Relaxed structures: TiNbCo4Al2

In TiNbCo4Al2, one Ti atom in 4 was replaced by Zr, Ag or Ta. All runs used one cell of 32 atoms, in which the atoms and the lattice relaxed.

TiNbCo4Al2 (P-4m2), relaxed in r2SCAN+rVV10+SOC:
{"group": "P-4m2", "cell": {"a": 3.534, "c": 8.008}, "sites": [["Al", "2g", 0, 0.5, 0.7443], ["Co", "1b", 0.5, 0.5, 0], ["Co", "1c", 0.5, 0.5, 0.5], ["Co", "2g", 0, 0.5, 0.2498], ["Nb", "1a", 0, 0, 0], ["Ti", "1d", 0, 0, 0.5]]}

TiNbCo4Al2 (P-4m2), relaxed in HSE12s:
{"group": "P-4m2", "cell": {"a": 3.531, "c": 7.964}, "sites": [["Al", "2g", 0, 0.5, 0.7454], ["Co", "1b", 0.5, 0.5, 0], ["Co", "1c", 0.5, 0.5, 0.5], ["Co", "2g", 0, 0.5, 0.2503], ["Nb", "1a", 0, 0, 0], ["Ti", "1d", 0, 0, 0.5]]}

Zr substituting for Ti in TiNbCo4Al2 (P-4m2), 1 in 4, relaxed in r2SCAN:
{"group": "I-4m2", "cell": {"a": 7.114, "c": 16.174}, "sites": [["Al", "8i", 0, 0.2477, 0.6234], ["Al", "8i", 0, 0.2575, 0.1243], ["Co", "8g", 0.242, 0.242, 0.5], ["Co", "8h", 0.2499, 0.2501, 0.75], ["Co", "8i", 0, 0.2467, 0.3738], ["Co", "8i", 0, 0.2553, 0.8733], ["Nb", "2c", 0, 0.5, 0.25], ["Nb", "2d", 0, 0.5, 0.75], ["Nb", "4e", 0, 0, 0.2478], ["Ti", "2b", 0, 0, 0.5], ["Ti", "4f", 0, 0.5, 0.5008], ["Zr", "2a", 0, 0, 0]]}

Zr substituting for Ti in TiNbCo4Al2 (P-4m2), 1 in 4, relaxed in PBEsol:
{"group": "I-4m2", "cell": {"a": 7.08, "c": 16.13}, "sites": [["Al", "8i", 0, 0.2481, 0.6232], ["Al", "8i", 0, 0.257, 0.1242], ["Co", "8g", 0.2423, 0.2423, 0.5], ["Co", "8h", 0.2498, 0.2502, 0.75], ["Co", "8i", 0, 0.2472, 0.3736], ["Co", "8i", 0, 0.2545, 0.8731], ["Nb", "2c", 0, 0.5, 0.25], ["Nb", "2d", 0, 0.5, 0.75], ["Nb", "4e", 0, 0, 0.2481], ["Ti", "2b", 0, 0, 0.5], ["Ti", "4f", 0, 0.5, 0.5008], ["Zr", "2a", 0, 0, 0]]}

Zr substituting for Ti in TiNbCo4Al2 (P-4m2), 1 in 4, relaxed in r2SCAN+rVV10+SOC:
{"group": "I-4m2", "cell": {"a": 7.099, "c": 16.124}, "sites": [["Al", "8i", 0, 0.2477, 0.6234], ["Al", "8i", 0, 0.2576, 0.1242], ["Co", "8g", 0.2421, 0.2421, 0.5], ["Co", "8h", 0.2498, 0.2502, 0.75], ["Co", "8i", 0, 0.2466, 0.3738], ["Co", "8i", 0, 0.2552, 0.8734], ["Nb", "2c", 0, 0.5, 0.25], ["Nb", "2d", 0, 0.5, 0.75], ["Nb", "4e", 0, 0, 0.2477], ["Ti", "2b", 0, 0, 0.5], ["Ti", "4f", 0, 0.5, 0.5008], ["Zr", "2a", 0, 0, 0]]}

Zr substituting for Ti in TiNbCo4Al2 (P-4m2), 1 in 4, relaxed in HSE06:
{"group": "I-4m2", "cell": {"a": 7.078, "c": 16.118}, "sites": [["Al", "8i", 0, 0.2471, 0.6241], ["Al", "8i", 0, 0.2582, 0.1243], ["Co", "8g", 0.241, 0.241, 0.5], ["Co", "8h", 0.2499, 0.2501, 0.75], ["Co", "8i", 0, 0.2451, 0.3734], ["Co", "8i", 0, 0.2576, 0.8735], ["Nb", "2c", 0, 0.5, 0.25], ["Nb", "2d", 0, 0.5, 0.75], ["Nb", "4e", 0, 0, 0.2466], ["Ti", "2b", 0, 0, 0.5], ["Ti", "4f", 0, 0.5, 0.5006], ["Zr", "2a", 0, 0, 0]]}

Zr substituting for Ti in TiNbCo4Al2 (P-4m2), 1 in 4, relaxed in HSE12s:
{"group": "I-4m2", "cell": {"a": 7.095, "c": 16.056}, "sites": [["Al", "8i", 0, 0.2471, 0.6243], ["Al", "8i", 0, 0.2569, 0.1251], ["Co", "8g", 0.24, 0.24, 0.5], ["Co", "8h", 0.2498, 0.2502, 0.75], ["Co", "8i", 0, 0.251, 0.3741], ["Co", "8i", 0, 0.2542, 0.8745], ["Nb", "2c", 0, 0.5, 0.25], ["Nb", "2d", 0, 0.5, 0.75], ["Nb", "4e", 0, 0, 0.2482], ["Ti", "2b", 0, 0, 0.5], ["Ti", "4f", 0, 0.5, 0.5005], ["Zr", "2a", 0, 0, 0]]}

Ag substituting for Ti in TiNbCo4Al2 (P-4m2), 1 in 4, relaxed in r2SCAN:
{"group": "I-4m2", "cell": {"a": 7.085, "c": 16.101}, "sites": [["Ag", "2a", 0, 0, 0], ["Al", "8i", 0, 0.2417, 0.1184], ["Al", "8i", 0, 0.2435, 0.623], ["Co", "8g", 0.2391, 0.2391, 0.5], ["Co", "8h", 0.2491, 0.2509, 0.25], ["Co", "8i", 0, 0.2589, 0.3734], ["Co", "8i", 0, 0.2625, 0.8714], ["Nb", "2c", 0, 0.5, 0.25], ["Nb", "2d", 0, 0.5, 0.75], ["Nb", "4e", 0, 0, 0.2491], ["Ti", "2b", 0, 0, 0.5], ["Ti", "4f", 0, 0.5, 0.501]]}

Ag substituting for Ti in TiNbCo4Al2 (P-4m2), 1 in 4, relaxed in PBEsol:
{"group": "I-4m2", "cell": {"a": 7.059, "c": 16.034}, "sites": [["Ag", "2a", 0, 0, 0], ["Al", "8i", 0, 0.2421, 0.1181], ["Al", "8i", 0, 0.2438, 0.6229], ["Co", "8g", 0.2392, 0.2392, 0.5], ["Co", "8h", 0.249, 0.251, 0.25], ["Co", "8i", 0, 0.2581, 0.3733], ["Co", "8i", 0, 0.2618, 0.8712], ["Nb", "2c", 0, 0.5, 0.25], ["Nb", "2d", 0, 0.5, 0.75], ["Nb", "4e", 0, 0, 0.249], ["Ti", "2b", 0, 0, 0.5], ["Ti", "4f", 0, 0.5, 0.5011]]}

Ag substituting for Ti in TiNbCo4Al2 (P-4m2), 1 in 4, relaxed in r2SCAN+rVV10+SOC:
{"group": "I-4m2", "cell": {"a": 7.069, "c": 16.052}, "sites": [["Ag", "2a", 0, 0, 0], ["Al", "8i", 0, 0.2416, 0.1183], ["Al", "8i", 0, 0.2436, 0.6229], ["Co", "8g", 0.2395, 0.2395, 0.5], ["Co", "8h", 0.2491, 0.2509, 0.25], ["Co", "8i", 0, 0.2588, 0.3734], ["Co", "8i", 0, 0.2623, 0.8715], ["Nb", "2c", 0, 0.5, 0.25], ["Nb", "2d", 0, 0.5, 0.75], ["Nb", "4e", 0, 0, 0.2492], ["Ti", "2b", 0, 0, 0.5], ["Ti", "4f", 0, 0.5, 0.5009]]}

Ag substituting for Ti in TiNbCo4Al2 (P-4m2), 1 in 4, relaxed in HSE06:
{"group": "I-4m2", "cell": {"a": 7.04, "c": 16.112}, "sites": [["Ag", "2a", 0, 0, 0], ["Al", "8i", 0, 0.24, 0.118], ["Al", "8i", 0, 0.2412, 0.6232], ["Co", "8g", 0.2369, 0.2369, 0.5], ["Co", "8h", 0.2499, 0.2501, 0.25], ["Co", "8i", 0, 0.2635, 0.3727], ["Co", "8i", 0, 0.2658, 0.8709], ["Nb", "2c", 0, 0.5, 0.25], ["Nb", "2d", 0, 0.5, 0.75], ["Nb", "4e", 0, 0, 0.2488], ["Ti", "2b", 0, 0, 0.5], ["Ti", "4f", 0, 0.5, 0.501]]}

Ag substituting for Ti in TiNbCo4Al2 (P-4m2), 1 in 4, relaxed in HSE12s:
{"group": "I-4m2", "cell": {"a": 7.066, "c": 16.037}, "sites": [["Ag", "2a", 0, 0, 0], ["Al", "8i", 0, 0.2403, 0.1179], ["Al", "8i", 0, 0.2414, 0.6239], ["Co", "8g", 0.2331, 0.2331, 0.5], ["Co", "8h", 0.2493, 0.2507, 0.75], ["Co", "8i", 0, 0.261, 0.8732], ["Co", "8i", 0, 0.2707, 0.3733], ["Nb", "2c", 0, 0.5, 0.25], ["Nb", "2d", 0, 0.5, 0.75], ["Nb", "4e", 0, 0, 0.2494], ["Ti", "2b", 0, 0, 0.5], ["Ti", "4f", 0, 0.5, 0.5016]]}

Ta substituting for Ti in TiNbCo4Al2 (P-4m2), 1 in 4, relaxed in r2SCAN:
{"group": "I-4m2", "cell": {"a": 7.102, "c": 16.071}, "sites": [["Al", "8i", 0, 0.2509, 0.6223], ["Al", "8i", 0, 0.2535, 0.1235], ["Co", "8g", 0.2484, 0.2484, 0.5], ["Co", "8h", 0.2495, 0.2505, 0.75], ["Co", "8i", 0, 0.2479, 0.3747], ["Co", "8i", 0, 0.2483, 0.8753], ["Nb", "2c", 0, 0.5, 0.25], ["Nb", "2d", 0, 0.5, 0.75], ["Nb", "4e", 0, 0, 0.2501], ["Ta", "2a", 0, 0, 0], ["Ti", "2b", 0, 0, 0.5], ["Ti", "4f", 0, 0.5, 0.5]]}

Ta substituting for Ti in TiNbCo4Al2 (P-4m2), 1 in 4, relaxed in PBEsol:
{"group": "I-4m2", "cell": {"a": 7.072, "c": 16.027}, "sites": [["Al", "8i", 0, 0.2509, 0.6221], ["Al", "8i", 0, 0.2536, 0.1235], ["Co", "8g", 0.2481, 0.2481, 0.5], ["Co", "8h", 0.2495, 0.2505, 0.75], ["Co", "8i", 0, 0.2479, 0.3745], ["Co", "8i", 0, 0.2482, 0.8751], ["Nb", "2c", 0, 0.5, 0.25], ["Nb", "2d", 0, 0.5, 0.75], ["Nb", "4e", 0, 0, 0.2501], ["Ta", "2a", 0, 0, 0], ["Ti", "2b", 0, 0, 0.5], ["Ti", "4f", 0, 0.5, 0.5]]}

Ta substituting for Ti in TiNbCo4Al2 (P-4m2), 1 in 4, relaxed in r2SCAN+rVV10+SOC:
{"group": "I-4m2", "cell": {"a": 7.088, "c": 16.018}, "sites": [["Al", "8i", 0, 0.2509, 0.6222], ["Al", "8i", 0, 0.2535, 0.1235], ["Co", "8g", 0.2484, 0.2484, 0.5], ["Co", "8h", 0.2495, 0.2505, 0.75], ["Co", "8i", 0, 0.2479, 0.3748], ["Co", "8i", 0, 0.2484, 0.8753], ["Nb", "2c", 0, 0.5, 0.25], ["Nb", "2d", 0, 0.5, 0.75], ["Nb", "4e", 0, 0, 0.2501], ["Ta", "2a", 0, 0, 0], ["Ti", "2b", 0, 0, 0.5], ["Ti", "4f", 0, 0.5, 0]]}

Ta substituting for Ti in TiNbCo4Al2 (P-4m2), 1 in 4, relaxed in HSE06:
{"group": "I-4m2", "cell": {"a": 7.07, "c": 16.011}, "sites": [["Al", "8i", 0, 0.2514, 0.6224], ["Al", "8i", 0, 0.2536, 0.1238], ["Co", "8g", 0.2485, 0.2485, 0.5], ["Co", "8h", 0.2497, 0.2503, 0.75], ["Co", "8i", 0, 0.2467, 0.3747], ["Co", "8i", 0, 0.2488, 0.8752], ["Nb", "2c", 0, 0.5, 0.25], ["Nb", "2d", 0, 0.5, 0.75], ["Nb", "4e", 0, 0, 0.2499], ["Ta", "2a", 0, 0, 0], ["Ti", "2b", 0, 0, 0.5], ["Ti", "4f", 0, 0.5, 0.0002]]}

Ta substituting for Ti in TiNbCo4Al2 (P-4m2), 1 in 4, relaxed in HSE12s:
{"group": "I-4m2", "cell": {"a": 7.085, "c": 15.921}, "sites": [["Al", "8i", 0, 0.2511, 0.6223], ["Al", "8i", 0, 0.2526, 0.1242], ["Co", "8g", 0.2499, 0.2499, 0], ["Co", "8h", 0.2499, 0.2501, 0.25], ["Co", "8i", 0, 0.2457, 0.3754], ["Co", "8i", 0, 0.2516, 0.875], ["Nb", "2c", 0, 0.5, 0.25], ["Nb", "2d", 0, 0.5, 0.75], ["Nb", "4e", 0, 0, 0.2498], ["Ta", "2a", 0, 0, 0], ["Ti", "2b", 0, 0, 0.5], ["Ti", "4f", 0, 0.5, 0.0006]]}
